Relaxed structures: HfTaAg

In HfTaAg, every Ta atom was replaced by V or W. Each began in the structure of HfTaAg, and the atoms and the lattice relaxed within its symmetry.

HfTaAg (P4/nmm), relaxed in PBEsol:
{"group": "P4/nmm", "origin": 2, "cell": {"a": 3.386, "c": 9.606}, "sites": [["Ag", "2c", 0.25, 0.25, 0.0772], ["Hf", "2c", 0.25, 0.25, 0.7549], ["Ta", "2c", 0.25, 0.25, 0.4227]]}

HfTaAg (P4/nmm), relaxed in r2SCAN+SOC:
{"group": "P4/nmm", "origin": 2, "cell": {"a": 3.411, "c": 9.691}, "sites": [["Ag", "2c", 0.25, 0.25, 0.0776], ["Hf", "2c", 0.25, 0.25, 0.754], ["Ta", "2c", 0.25, 0.25, 0.4232]]}

HfTaAg (P4/nmm), relaxed in HSE06:
{"group": "P4/nmm", "origin": 2, "cell": {"a": 3.432, "c": 9.702}, "sites": [["Ag", "2c", 0.25, 0.25, 0.0776], ["Hf", "2c", 0.25, 0.25, 0.7529], ["Ta", "2c", 0.25, 0.25, 0.4245]]}

HfVAg (P4/nmm), relaxed in PBEsol:
{"group": "P4/nmm", "origin": 2, "cell": {"a": 3.228, "c": 9.699}, "sites": [["Ag", "2c", 0.25, 0.25, 0.0826], ["Hf", "2c", 0.25, 0.25, 0.7361], ["V", "2c", 0.25, 0.25, 0.434]]}

HfVAg (P4/nmm), relaxed in r2SCAN+SOC:
{"group": "P4/nmm", "origin": 2, "cell": {"a": 3.266, "c": 9.704}, "sites": [["Ag", "2c", 0.25, 0.25, 0.0826], ["Hf", "2c", 0.25, 0.25, 0.737], ["V", "2c", 0.25, 0.25, 0.4342]]}

HfVAg (P4/nmm), relaxed in HSE06:
{"group": "P4/nmm", "origin": 2, "cell": {"a": 3.285, "c": 9.665}, "sites": [["Ag", "2c", 0.25, 0.25, 0.0825], ["Hf", "2c", 0.25, 0.25, 0.7365], ["V", "2c", 0.25, 0.25, 0.4356]]}

HfWAg (P4/nmm), relaxed in PBEsol:
{"group": "P4/nmm", "origin": 2, "cell": {"a": 3.281, "c": 9.752}, "sites": [["Ag", "2c", 0.25, 0.25, 0.0792], ["Hf", "2c", 0.25, 0.25, 0.7483], ["W", "2c", 0.25, 0.25, 0.4241]]}

HfWAg (P4/nmm), relaxed in r2SCAN+SOC:
{"group": "P4/nmm", "origin": 2, "cell": {"a": 3.3, "c": 9.837}, "sites": [["Ag", "2c", 0.25, 0.25, 0.0794], ["Hf", "2c", 0.25, 0.25, 0.7476], ["W", "2c", 0.25, 0.25, 0.4246]]}

HfWAg (P4/nmm), relaxed in HSE06:
{"group": "P4/nmm", "origin": 2, "cell": {"a": 3.314, "c": 9.815}, "sites": [["Ag", "2c", 0.25, 0.25, 0.0791], ["Hf", "2c", 0.25, 0.25, 0.747], ["W", "2c", 0.25, 0.25, 0.4248]]}

HfWAg (P4/nmm), held on the lattice of HfTaAg, relaxed in r2SCAN:
{"group": "P4/nmm", "origin": 2, "cell": {"a": 3.412, "c": 9.699}, "sites": [["Ag", "2c", 0.25, 0.25, 0.0795], ["Hf", "2c", 0.25, 0.25, 0.7479], ["W", "2c", 0.25, 0.25, 0.4238]]}

HfWAg (P4/nmm), held on the lattice of HfTaAg, relaxed in PBEsol:
{"group": "P4/nmm", "origin": 2, "cell": {"a": 3.386, "c": 9.606}, "sites": [["Ag", "2c", 0.25, 0.25, 0.0791], ["Hf", "2c", 0.25, 0.25, 0.7493], ["W", "2c", 0.25, 0.25, 0.4233]]}

HfWAg (P4/nmm), held on the lattice of HfTaAg, relaxed in r2SCAN+SOC:
{"group": "P4/nmm", "origin": 2, "cell": {"a": 3.411, "c": 9.69}, "sites": [["Ag", "2c", 0.25, 0.25, 0.0796], ["Hf", "2c", 0.25, 0.25, 0.7482], ["W", "2c", 0.25, 0.25, 0.4239]]}

HfWAg (P4/nmm), held on the lattice of HfTaAg, relaxed in HSE06:
{"group": "P4/nmm", "origin": 2, "cell": {"a": 3.433, "c": 9.698}, "sites": [["Ag", "2c", 0.25, 0.25, 0.0795], ["Hf", "2c", 0.25, 0.25, 0.7467], ["W", "2c", 0.25, 0.25, 0.4241]]}
